Relaxed structures: IrNi3

Superlattices of IrNi3 and IrCu3 were built with (11-20) interfaces. Each has n planes of Ni and then n of Cu, and n was varied. Indices refer to the conventional cell of the ordered crystal (R-3m). On the cubic axes of the simpler crystal in which Ni and Ir aren't told apart, (11-20) is of the type {110}. Each stands free: its atoms and lattice relaxed, so the two kinds of layer share one in-plane lattice. The two pure crystals are given unstrained, in the same structure.

Ir2Cu3Ni3 (P2/m), 3 + 3 superlattice, spin-polarized, relaxed in PBE:
{"group": "P2/m", "cell": {"a": 4.547, "b": 7.922, "c": 8.448, "beta": 100.53}, "sites": [["Cu", "1d", 0.5, 0, 0], ["Cu", "2i", 0, 0.1752, 0], ["Cu", "2m", 0.2426, 0, 0.2384], ["Cu", "4o", 0.2559, 0.1701, 0.7615], ["Ir", "1c", 0, 0, 0.5], ["Ir", "1h", 0.5, 0.5, 0.5], ["Ir", "2k", 0, 0.3331, 0.5], ["Ir", "2l", 0.5, 0.1665, 0.5], ["Ni", "1b", 0, 0.5, 0], ["Ni", "2j", 0.5, 0.3432, 0], ["Ni", "2n", 0.2504, 0.5, 0.7569], ["Ni", "4o", 0.2513, 0.3389, 0.2446]]}
